Relaxed structures: GaAl2N3

The amount of Mg in GaAl2N3 was varied, by putting it in place of one Al atom (site 1 of 4) in cells of 36 and 12 atoms. In each cell the atoms and the lattice relaxed.

Mg substituting for Al (site 1 of 4) in GaAl2N3 (P3m1), 8.33% Mg, relaxed in PBE (VASP):
{"group": "P31m", "cell": {"a": 5.494, "c": 15.344}, "sites": [["Al", "1a", 0, 0, 0.1667], ["Al", "1a", 0, 0, 0.5057], ["Al", "2b", "1/3", "2/3", 0.1687], ["Al", "2b", "1/3", "2/3", 0.503], ["Al", "2b", "1/3", "2/3", 0.8297], ["Al", "3c", 0, 0.3335, 0.6655], ["Ga", "3c", 0, 0.3319, 0.3352], ["Ga", "3c", 0, 0.3373, 0.9971], ["Mg", "1a", 0, 0, 0.831], ["N", "1a", 0, 0, 0.0414], ["N", "1a", 0, 0, 0.3797], ["N", "1a", 0, 0, 0.6955], ["N", "2b", "1/3", "2/3", 0.0449], ["N", "2b", "1/3", "2/3", 0.3778], ["N", "2b", "1/3", "2/3", 0.7041], ["N", "3c", 0, 0.3323, 0.2056], ["N", "3c", 0, 0.3362, 0.5399], ["N", "3c", 0, 0.3578, 0.8713]]}

Mg substituting for Al (site 1 of 4) in GaAl2N3 (P3m1), 25% Mg, spin-polarized, relaxed in PBE (VASP):
12
Lattice="3.175 0 0 -1.5875 2.7496 0 0 0 15.7237" pbc="T T T"
N 0 1.833 1.829
Mg 1.587 0.917 2.782
N 1.587 0.917 4.843
Al 0 1.833 5.389
N 0 1.833 7.324
Al 1.587 0.917 7.863
N 1.587 0.917 9.795
Ga 0 1.833 10.454
N 0 1.833 12.444
Al 1.587 0.917 13.017
N 1.587 0.917 14.925
Ga 0 1.833 15.628
